Computed properties of ScCoBN (P4/nmm)

The starting structure is a calculated one from the Alexandria database (agm002255396).

The geometry is from r2SCAN (our DFT code, 500 eV cutoff) under symmetry constraints. Single-point runs followed with the hybrid HSE06 (our DFT code). Values from PBEsol (our DFT code) and the machine-learned potential PET-OMat-S follow a separate relaxation.

Computing times, on virtual CPUs of a shared AMD EPYC server
Method | k-points | One run
r2SCAN (our DFT code) | 12×12×5 | 48 s on 1 CPU
r2SCAN (VASP) | 12×12×5 | not given
PBEsol (our DFT code) | 12×12×5 | 28 s on 1 CPU
r2SCAN (our DFT code, second run) | 12×12×5 | 28 s on 1 CPU
HSE06 (our DFT code) | 11×11×5 | 46 s on 6 CPUs
PET-OMat-S | n/a | under 1 s on 1 CPU
PBEsol+DMFT (w2dynamics) | 10×10×6 | not given
One run is the wall time to compute the 8-atom cell from scratch, at fixed geometry with those k-points, plus any analysis of its bands, orbitals and charges, which differs between methods. DMFT's k-points and times are for primitive cells, which can have fewer atoms, and one run covers its bands and all the iterations of its loop.

The properties listed below are for a state with no moment on Co. HSE06 tends to make a metal's bands too wide and its moments too large, so a GGA is often nearer to measurement. The density of states is a broadened average over interpolated bands, and can be 20% or more from the value at the Fermi level itself.

The crystal is tetragonal (P4/nmm). Its primitive cell in extended XYZ format, in Å:
8
Lattice="3.3041 0 0 0 3.3041 0 0 0 7.2672" pbc="T T T"
B 1.652 0 6.11
B 0 1.652 1.157
N 1.652 0 4.626
N 0 1.652 2.641
Sc 1.652 0 2.483
Sc 0 1.652 4.784
Co 0 0 0
Co 1.652 1.652 0

Property | Method and value
Formation energy (eV/atom) | r2SCAN gives −1.175, PBEsol gives −1.205, PET-OMat-S gives −1.118
Volume per atom (Å³) | r2SCAN gives 9.92, PBEsol gives 9.78, PET-OMat-S gives 10.09
Bulk modulus (GPa) | PBEsol gives 228, PET-OMat-S gives 208
Density of states at E_F (states/eV per atom) | r2SCAN gives 0.28, HSE06 gives 0.15, PBEsol gives 0.30
Shear modulus (GPa) | PBEsol gives 123, PET-OMat-S gives 114
Debye temperature from elasticity (K) | PBEsol gives 735, PET-OMat-S gives 711
Highest phonon at Γ (cm⁻¹) | PBEsol gives 1031, PET-OMat-S gives 999

It has no band gap in r2SCAN, and the states at the Fermi level are mainly Co d. It has none in HSE06 either. Dynamical mean-field theory (PBEsol+DMFT in w2dynamics; U = 8.1 eV and J = 0.88 eV on Co d; a static U of 6 eV on N p) describes the paramagnet at 600 K. Such results depend on U and J, and some true Mott insulators stay metals. The paramagnet is a Fermi liquid. It has a mass enhancement of 1.3 and no large unscreened d moment.

At 0 K, PBEsol finds no imaginary vibration at the zone centre.